Relaxed structures: TaVS5

Hydrostatic pressure was applied to TaVS5. The atoms and the lattice relaxed at each pressure.

TaVS5 (I4mm), at 0.5 GPa, relaxed in PBE (VASP):
{"group": "I4mm", "cell": {"a": 6.313, "c": 11.089}, "sites": [["S", "2a", 0, 0, 0.9949], ["S", "8c", 0.245, 0.245, 0.752], ["Ta", "2a", 0, 0, 0.1984], ["V", "2a", 0, 0, 0.7985]]}

TaVS5 (I4mm), at 1.5 GPa, relaxed in PBE (VASP):
{"group": "I4mm", "cell": {"a": 6.302, "c": 10.916}, "sites": [["S", "2a", 0, 0, 0.9947], ["S", "8c", 0.2448, 0.2448, 0.752], ["Ta", "2a", 0, 0, 0.2003], ["V", "2a", 0, 0, 0.7968]]}
